Relaxed structures: PdTeSe

In PdTeSe, every Pd atom was replaced by Ni, Sn or Pt. Each began in the structure of PdTeSe, and the atoms and the lattice relaxed within its symmetry.

PdTeSe (Pmn21), relaxed in LDA (VASP):
{"group": "Pmn2_1", "cell": {"a": 3.991, "b": 5.195, "c": 6.377}, "sites": [["Pd", "2a", 0, 0.2349, 0.999], ["Se", "2a", 0, 0.041, 0.6256], ["Te", "2a", 0, 0.4588, 0.3759]]}

PdTeSe (Pmn21), relaxed in SG4 (VASP):
{"group": "Pmn2_1", "cell": {"a": 4.012, "b": 5.201, "c": 6.398}, "sites": [["Pd", "2a", 0, 0.2347, 0.9992], ["Se", "2a", 0, 0.0423, 0.6248], ["Te", "2a", 0, 0.4585, 0.3765]]}

PdTeSe (Pmn21), relaxed in r2SCAN+SOC (our DFT code):
{"group": "Pmn2_1", "cell": {"a": 4.043, "b": 5.285, "c": 6.552}, "sites": [["Pd", "2a", 0, 0.2405, 0.0006], ["Se", "2a", 0, 0.0513, 0.6198], ["Te", "2a", 0, 0.4507, 0.3801]]}

NiTeSe (Pmn21), relaxed in PBEsol (our DFT code):
{"group": "Pmn2_1", "cell": {"a": 3.762, "b": 5.08, "c": 6.12}, "sites": [["Ni", "2a", 0, 0.2281, 0.9986], ["Se", "2a", 0, 0.0285, 0.6349], ["Te", "2a", 0, 0.4697, 0.367]]}

NiTeSe (Pmn21), relaxed in LDA (VASP):
{"group": "Pmn2_1", "cell": {"a": 3.735, "b": 5.045, "c": 6.08}, "sites": [["Ni", "2a", 0, 0.2278, 0.9986], ["Se", "2a", 0, 0.0279, 0.6361], ["Te", "2a", 0, 0.4703, 0.3659]]}

NiTeSe (Pmn21), relaxed in SG4 (VASP):
{"group": "Pmn2_1", "cell": {"a": 3.752, "b": 5.062, "c": 6.1}, "sites": [["Ni", "2a", 0, 0.2275, 0.9985], ["Se", "2a", 0, 0.0294, 0.6353], ["Te", "2a", 0, 0.4691, 0.3666]]}

NiTeSe (Pmn21), relaxed in r2SCAN+SOC (our DFT code):
{"group": "Pmn2_1", "cell": {"a": 3.79, "b": 5.142, "c": 6.242}, "sites": [["Ni", "2a", 0, 0.2323, 0.9996], ["Se", "2a", 0, 0.0342, 0.6301], ["Te", "2a", 0, 0.4651, 0.3708]]}

SnTeSe (Pmn21), unstable to distortion according to a learned potential, relaxed in r2SCAN (our DFT code):
{"group": "Pmn2_1", "cell": {"a": 4.385, "b": 6.429, "c": 6.789}, "sites": [["Se", "2a", 0, 0.0033, 0.596], ["Sn", "2a", 0, 0.2653, 0.9825], ["Te", "2a", 0, 0.3654, 0.422]]}

SnTeSe (Pmn21), unstable to distortion according to a learned potential, relaxed in PBEsol (our DFT code):
{"group": "Pmn2_1", "cell": {"a": 4.34, "b": 6.344, "c": 6.539}, "sites": [["Se", "2a", 0, 0.9899, 0.6004], ["Sn", "2a", 0, 0.2741, 0.9705], ["Te", "2a", 0, 0.365, 0.4296]]}

SnTeSe (Pmn21), unstable to distortion according to a learned potential, relaxed in LDA (VASP):
{"group": "Pmn2_1", "cell": {"a": 4.273, "b": 6.327, "c": 6.473}, "sites": [["Se", "2a", 0, 0.9886, 0.602], ["Sn", "2a", 0, 0.2746, 0.9687], ["Te", "2a", 0, 0.3655, 0.4298]]}

SnTeSe (Pmn21), unstable to distortion according to a learned potential, relaxed in SG4 (VASP):
{"group": "Pmn2_1", "cell": {"a": 4.288, "b": 6.347, "c": 6.457}, "sites": [["Se", "2a", 0, 0.9861, 0.6017], ["Sn", "2a", 0, 0.2768, 0.9667], ["Te", "2a", 0, 0.3643, 0.4321]]}

SnTeSe (Pmn21), unstable to distortion according to a learned potential, relaxed in r2SCAN+SOC (our DFT code):
{"group": "Pmn2_1", "cell": {"a": 4.37, "b": 6.449, "c": 6.795}, "sites": [["Se", "2a", 0, 0.004, 0.596], ["Sn", "2a", 0, 0.2639, 0.983], ["Te", "2a", 0, 0.3661, 0.4214]]}

PtTeSe (Pmn21), relaxed in r2SCAN (our DFT code):
{"group": "Pmn2_1", "cell": {"a": 4.022, "b": 5.555, "c": 6.293}, "sites": [["Pt", "2a", 0, 0.2417, 0.9909], ["Se", "2a", 0, 0.0011, 0.6383], ["Te", "2a", 0, 0.4711, 0.3713]]}

PtTeSe (Pmn21), relaxed in LDA (VASP):
{"group": "Pmn2_1", "cell": {"a": 4.009, "b": 5.398, "c": 6.231}, "sites": [["Pt", "2a", 0, 0.2398, 0.9912], ["Se", "2a", 0, 0.0053, 0.6366], ["Te", "2a", 0, 0.4666, 0.3728]]}

PtTeSe (Pmn21), relaxed in SG4 (VASP):
{"group": "Pmn2_1", "cell": {"a": 4.016, "b": 5.45, "c": 6.187}, "sites": [["Pt", "2a", 0, 0.2391, 0.9913], ["Se", "2a", 0, 0.0058, 0.6337], ["Te", "2a", 0, 0.4674, 0.3755]]}

PtTeSe (Pmn21), relaxed in r2SCAN+SOC (our DFT code):
{"group": "Pmn2_1", "cell": {"a": 4.009, "b": 5.606, "c": 6.274}, "sites": [["Pt", "2a", 0, 0.2395, 0.9921], ["Se", "2a", 0, 0.0019, 0.6369], ["Te", "2a", 0, 0.4751, 0.3716]]}

NiTeSe (Pmn21), held on the lattice of PdTeSe, relaxed in r2SCAN (our DFT code):
{"group": "Pmn2_1", "cell": {"a": 4.04, "b": 5.278, "c": 6.561}, "sites": [["Ni", "2a", 0, 0.244, 0.0044], ["Se", "2a", 0, 0.0334, 0.6161], ["Te", "2a", 0, 0.4614, 0.3799]]}

NiTeSe (Pmn21), held on the lattice of PdTeSe, relaxed in PBEsol (our DFT code):
{"group": "Pmn2_1", "cell": {"a": 4.019, "b": 5.22, "c": 6.421}, "sites": [["Ni", "2a", 0, 0.2362, 0.0001], ["Se", "2a", 0, 0.0278, 0.6261], ["Te", "2a", 0, 0.471, 0.3744]]}

NiTeSe (Pmn21), held on the lattice of PdTeSe, relaxed in LDA (VASP):
{"group": "Pmn2_1", "cell": {"a": 3.991, "b": 5.195, "c": 6.378}, "sites": [["Ni", "2a", 0, 0.2356, 0.9999], ["Se", "2a", 0, 0.0264, 0.6277], ["Te", "2a", 0, 0.4724, 0.373]]}

NiTeSe (Pmn21), held on the lattice of PdTeSe, relaxed in SG4 (VASP):
{"group": "Pmn2_1", "cell": {"a": 4.011, "b": 5.2, "c": 6.399}, "sites": [["Ni", "2a", 0, 0.235, 0.9996], ["Se", "2a", 0, 0.0288, 0.6272], ["Te", "2a", 0, 0.4706, 0.3737]]}

NiTeSe (Pmn21), held on the lattice of PdTeSe, relaxed in r2SCAN+SOC (our DFT code):
{"group": "Pmn2_1", "cell": {"a": 4.043, "b": 5.285, "c": 6.553}, "sites": [["Ni", "2a", 0, 0.2425, 0.004], ["Se", "2a", 0, 0.0328, 0.6171], ["Te", "2a", 0, 0.4619, 0.3793]]}
